Relaxed structures: ScTaO4

One point defect at a time was put into ScTaO4: O vacancy (next to 1 Sc and 2 Ta); O vacancy (next to 2 Sc and 1 Ta); Sc-on-Ta antisite. The perfect cell has 24 atoms. Its lattice was held, and the atoms relaxed.

ScTaO4 (Cmmm), relaxed in PBE (Quantum ESPRESSO):
{"group": "Cmmm", "cell": {"a": 6.699, "b": 6.921, "c": 3.132}, "sites": [["O", "4g", 0.2062, 0, 0], ["O", "4j", 0, 0.3141, 0.5], ["Sc", "2d", 0, 0, 0.5], ["Ta", "2b", 0, 0.5, 0]]}

A neutral O vacancy (next to 1 Sc and 2 Ta) in ScTaO4 (Cmmm), 24-atom cell, relaxed in PBE (Quantum ESPRESSO):
{"group": "Imm2", "cell": {"a": 6.699, "b": 12.526, "c": 6.921}, "sites": [["O", "2a", 0, 0, 0.6675], ["O", "2b", 0, 0.5, 0.3065], ["O", "2b", 0, 0.5, 0.6821], ["O", "4d", 0, 0.2522, 0.3109], ["O", "4d", 0, 0.2554, 0.6863], ["O", "8e", 0.2043, 0.123, 0], ["O", "8e", 0.2081, 0.3748, 0.9974], ["Sc", "2a", 0, 0, 0.0381], ["Sc", "2b", 0, 0.5, 0.9882], ["Sc", "4d", 0, 0.2492, 0.0043], ["Ta", "4d", 0, 0.1296, 0.5136], ["Ta", "4d", 0, 0.3766, 0.4921]]}

A neutral O vacancy (next to 2 Sc and 1 Ta) in ScTaO4 (Cmmm), 24-atom cell, relaxed in PBE (Quantum ESPRESSO):
{"group": "Imm2", "cell": {"a": 6.921, "b": 12.526, "c": 6.699}, "sites": [["O", "2a", 0, 0, 0.207], ["O", "2a", 0, 0, 0.7918], ["O", "2b", 0, 0.5, 0.8057], ["O", "4d", 0, 0.2469, 0.2046], ["O", "4d", 0, 0.252, 0.7925], ["O", "8e", 0.1854, 0.3794, 0.4901], ["O", "8e", 0.1917, 0.1284, 0.4998], ["Sc", "4d", 0, 0.1237, 0.9976], ["Sc", "4d", 0, 0.3701, 0.0078], ["Ta", "2a", 0, 0, 0.5019], ["Ta", "2b", 0, 0.5, 0.5235], ["Ta", "4d", 0, 0.2469, 0.4998]]}

A neutral Sc-on-Ta antisite in ScTaO4 (Cmmm), 24-atom cell, spin-polarized, relaxed in PBE (Quantum ESPRESSO):
{"group": "Immm", "cell": {"a": 6.699, "b": 6.921, "c": 12.526}, "sites": [["O", "4e", 0.1973, 0, 0], ["O", "4f", 0.2059, 0, 0.5], ["O", "8l", 0, 0.3072, 0.3656], ["O", "8l", 0, 0.3125, 0.1227], ["O", "8m", 0.2065, 0, 0.2517], ["Sc", "2b", 0, 0.5, 0.5], ["Sc", "4i", 0, 0, 0.1231], ["Sc", "4i", 0, 0, 0.3747], ["Ta", "2d", 0, 0.5, 0], ["Ta", "4j", 0, 0.5, 0.2541]]}
